Crystal record: Mo2IrNi (I4/mmm)

Mo2IrNi was modelled from Mo2RuNi (I4/mmm) by replacing Ru by Ir.

r2SCAN: meta-GGA DFT (our DFT code), gave the structure
PBEsol: plane-wave DFT (our DFT code), relaxed for itself

Computing times, on virtual CPUs of a shared AMD EPYC server
Method | k-points | One run
r2SCAN (our DFT code) | 14×14×14 | 45 s on 1 CPU
PBEsol (our DFT code) | 14×14×14 | 36 s on 1 CPU
SCAN (VASP) | 14×14×14 | not given
HSE06 (our DFT code) | 11×11×11 | 40 s on 8 CPUs
HISS+SOC (our DFT code) | 11×11×11 | 2.5 min on 16 CPUs
One run is the wall time to compute the 4-atom cell from scratch, at fixed geometry with those k-points, plus any analysis of its bands, orbitals and charges, which differs between methods.

The properties listed below are for a state with no moment on Ni. The plasma energy is the unscreened one, from the bands' slopes on the Fermi surface, which was sampled on a fine grid of its own, and not on the k-mesh. It is not the plasmon's energy, which is shifted by transitions between bands. Among metals that have been measured, Drude fits to optical data mostly come within 10% of such values for simple and noble metals. They are up to about 40% lower for transition metals and their compounds, and lower still for strongly correlated ones. The mean over directions is a root mean square, and can be far from the value in any one direction: here the values in the basal plane and along c differ by a factor of up to 1.6. Spin-orbit coupling can matter with Ir: in tests on metals with 5d elements, it lowered the plasma energy by 5% typically and 17% at most. The resistivity is only the part that phonons cause in a perfect, ordered crystal, by the Boltzmann equation with harmonic phonons and no thermal expansion. In tests, half of 74 compounds measured 1.1 to 2 times r2SCAN's value, or 1.2 to 2.1 times PBEsol's, in part from their defects. A quarter measured more, carbides often several times as much, and a few about a third less than was computed. Spin-orbit coupling is left out, and can matter with Ir: in tests with Ta, W, Re, Ir and Pt, leaving it out put the resistivity 4 to 36% low. The mean over directions is the inverse of the mean conductivity, and is near a polycrystal's value.

data_Mo2IrNi
_symmetry_space_group_name_H-M 'I4/mmm'
_symmetry_Int_Tables_number 139
_cell_length_a 3.751
_cell_length_b 3.751
_cell_length_c 7.893
_cell_angle_alpha 90
_cell_angle_beta 90
_cell_angle_gamma 90
loop_
_atom_site_label
_atom_site_fract_x
_atom_site_fract_y
_atom_site_fract_z
Ni1 0 0 0
Mo1 0 0.5 0.25
Ir1 0 0 0.5

Formation energy (eV/atom): r2SCAN gives −0.118, PBEsol gives −0.138
Volume per atom (Å³): r2SCAN gives 13.88, PBEsol gives 13.69
Resistivity from phonons at 300 K (mean over directions), in μΩ cm: r2SCAN gives 27.9, PBEsol gives 26.5
Drude plasma energy (mean over directions), in eV: r2SCAN gives 5.60, PBEsol gives 5.46

It has no band gap in r2SCAN, and the states at the Fermi level are mainly Mo d and Ir d. It has none in HSE06 or HISS+SOC either.

At 0 K, r2SCAN finds no imaginary vibration in a supercell of 500 atoms.